Relaxed structures: Ti2Mn2Ir2AlGe

One point defect at a time was put into Ti2Mn2Ir2AlGe: Ti vacancy (site 2 of 2); Ge vacancy; Ir-on-Ge antisite. The perfect cell has 32 atoms. Its lattice was held, and the atoms relaxed.

Ti2Mn2Ir2AlGe (P-4m2), spin-polarized, relaxed in r2SCAN:
{"group": "P-4m2", "cell": {"a": 4.227, "c": 5.978}, "sites": [["Al", "1b", 0.5, 0.5, 0], ["Ge", "1d", 0, 0, 0.5], ["Ir", "2g", 0, 0.5, 0.7523], ["Mn", "2g", 0, 0.5, 0.2519], ["Ti", "1a", 0, 0, 0], ["Ti", "1c", 0.5, 0.5, 0.5]]}

A neutral Ti vacancy (site 2 of 2) in Ti2Mn2Ir2AlGe (P-4m2), 32-atom cell, spin-polarized, relaxed in r2SCAN:
{"group": "I-4m2", "cell": {"a": 8.453, "c": 11.957}, "sites": [["Al", "2a", 0, 0, 0], ["Al", "2b", 0, 0, 0.5], ["Al", "4f", 0, 0.5, 0.5121], ["Ge", "8h", 0.237, 0.263, 0.75], ["Ir", "8i", 0, 0.2487, 0.6228], ["Ir", "8i", 0, 0.2488, 0.1229], ["Mn", "8i", 0, 0.2486, 0.8741], ["Mn", "8i", 0, 0.3101, 0.3444], ["Ti", "2d", 0, 0.5, 0.75], ["Ti", "4e", 0, 0, 0.2492], ["Ti", "8g", 0.2497, 0.2497, 0.5]]}

A neutral Ti vacancy (site 2 of 2) in Ti2Mn2Ir2AlGe (P-4m2), 32-atom cell, spin-polarized, relaxed in PBEsol:
{"group": "I-4m2", "cell": {"a": 8.41, "c": 11.895}, "sites": [["Al", "2a", 0, 0, 0], ["Al", "2b", 0, 0, 0.5], ["Al", "4f", 0, 0.5, 0.5014], ["Ge", "8h", 0.2491, 0.2509, 0.75], ["Ir", "8i", 0, 0.2482, 0.6227], ["Ir", "8i", 0, 0.2511, 0.1244], ["Mn", "8i", 0, 0.2509, 0.8729], ["Mn", "8i", 0, 0.2618, 0.368], ["Ti", "2d", 0, 0.5, 0.75], ["Ti", "4e", 0, 0, 0.2467], ["Ti", "8g", 0.2471, 0.2471, 0]]}

A neutral Ge vacancy in Ti2Mn2Ir2AlGe (P-4m2), 32-atom cell, spin-polarized, relaxed in PBEsol:
{"group": "I-4m2", "cell": {"a": 8.41, "c": 11.895}, "sites": [["Al", "8h", 0.246, 0.254, 0.25], ["Ge", "2b", 0, 0, 0.5], ["Ge", "4f", 0, 0.5, 0.0061], ["Ir", "8i", 0, 0.243, 0.1233], ["Ir", "8i", 0, 0.2549, 0.6279], ["Mn", "8i", 0, 0.2385, 0.8807], ["Mn", "8i", 0, 0.2488, 0.3773], ["Ti", "2c", 0, 0.5, 0.25], ["Ti", "2d", 0, 0.5, 0.75], ["Ti", "4e", 0, 0, 0.2526], ["Ti", "8g", 0.2481, 0.2481, 0.5]]}

A neutral Ge vacancy in Ti2Mn2Ir2AlGe (P-4m2), 32-atom cell, spin-polarized, relaxed in r2SCAN (second run) (doubtful):
{"group": "I-4m2", "cell": {"a": 8.454, "c": 11.956}, "sites": [["Al", "8h", 0.2474, 0.2526, 0.25], ["Ge", "2b", 0, 0, 0.5], ["Ge", "4f", 0, 0.5, 0.0049], ["Ir", "8i", 0, 0.2467, 0.1246], ["Ir", "8i", 0, 0.2541, 0.6272], ["Mn", "8i", 0, 0.2085, 0.8952], ["Mn", "8i", 0, 0.2485, 0.3766], ["Ti", "2c", 0, 0.5, 0.25], ["Ti", "2d", 0, 0.5, 0.75], ["Ti", "4e", 0, 0, 0.2605], ["Ti", "8g", 0.2396, 0.2396, 0.5]]}

A neutral Ir-on-Ge antisite in Ti2Mn2Ir2AlGe (P-4m2), 32-atom cell, spin-polarized, relaxed in r2SCAN:
{"group": "I-4m2", "cell": {"a": 8.453, "c": 11.957}, "sites": [["Al", "8h", 0.2464, 0.2536, 0.25], ["Ge", "2b", 0, 0, 0.5], ["Ge", "4f", 0, 0.5, 0.0069], ["Ir", "2a", 0, 0, 0], ["Ir", "8i", 0, 0.2525, 0.6271], ["Ir", "8i", 0, 0.2542, 0.1303], ["Mn", "8i", 0, 0.2478, 0.8767], ["Mn", "8i", 0, 0.2485, 0.3772], ["Ti", "2c", 0, 0.5, 0.25], ["Ti", "2d", 0, 0.5, 0.75], ["Ti", "4e", 0, 0, 0.2532], ["Ti", "8g", 0.2498, 0.2498, 0.5]]}

A neutral Ir-on-Ge antisite in Ti2Mn2Ir2AlGe (P-4m2), 32-atom cell, spin-polarized, relaxed in PBEsol:
{"group": "I-4m2", "cell": {"a": 8.41, "c": 11.895}, "sites": [["Al", "8h", 0.2493, 0.2507, 0.25], ["Ge", "2b", 0, 0, 0.5], ["Ge", "4f", 0, 0.5, 0.0009], ["Ir", "2a", 0, 0, 0], ["Ir", "8i", 0, 0.2526, 0.6274], ["Ir", "8i", 0, 0.2556, 0.129], ["Mn", "8i", 0, 0.2424, 0.8796], ["Mn", "8i", 0, 0.2496, 0.3767], ["Ti", "2c", 0, 0.5, 0.25], ["Ti", "2d", 0, 0.5, 0.75], ["Ti", "4e", 0, 0, 0.25], ["Ti", "8g", 0.2498, 0.2498, 0.5]]}
